Relaxed structures: EuFe4P12

One point defect at a time was put into EuFe4P12: P-on-Fe antisite; O interstitial. The perfect cell has 34 atoms. Its lattice was held, and the atoms relaxed.

A neutral P-on-Fe antisite in EuFe4P12 (Im-3), 34-atom cell, spin-polarized, relaxed in PBEsol:
{"group": "R-3", "cell": {"a": 10.913, "c": 13.366}, "sites": [["Eu", "6c", 0, 0, 0.2428], ["Fe", "3a", 0, 0, 0], ["Fe", "9d", 0, 0.5, 0.5], ["Fe", "9e", 0, 0.5, 0], ["P", "3b", 0, 0, 0.5], ["P", "18f", 0.0149, 0.8317, 0.0819], ["P", "18f", 0.0196, 0.8233, 0.5902], ["P", "18f", 0.0479, 0.4492, 0.3514], ["P", "18f", 0.05, 0.4497, 0.8501]]}

A neutral O interstitial in EuFe4P12 (Im-3), 34-atom cell, spin-polarized, relaxed in PBEsol:
35
Lattice="0 7.7166 0 0 0 -7.7166 -7.7166 0 0" pbc="T T T"
P -5.03 1.163 -7.672
P -2.733 1.15 -7.69
Eu -0.029 7.697 -7.71
P -0.04 2.706 -6.603
P -5.012 3.886 -6.561
P -2.69 3.86 -6.565
P -0.016 5.017 -6.588
Fe -1.946 1.912 -5.788
Fe -5.809 5.817 -5.813
Fe -1.941 5.788 -5.801
Fe -5.758 1.943 -5.684
P -6.563 0.01 -5.003
P -3.802 1.085 -5.004
P -3.866 6.542 -5.044
P -1.171 7.705 -5.002
P -7.044 3.138 -4.354
Eu -3.829 3.906 -3.857
P -1.219 5.124 -3.857
P -6.649 5.24 -3.893
P -1.328 2.643 -3.817
O -5.742 2.542 -3.665
P -3.861 6.514 -2.674
P -6.554 7.68 -2.662
P -1.166 7.68 -2.686
P -3.807 1.052 -2.637
Fe -5.737 1.848 -1.868
Fe -1.925 1.89 -1.891
Fe -5.803 5.737 -1.936
Fe -1.939 5.764 -1.915
P -7.695 2.676 -1.229
P -0.015 4.97 -1.179
P -5.01 3.835 -1.113
P -2.687 3.839 -1.126
P -5.027 6.542 -0.01
P -2.738 6.539 -0.004
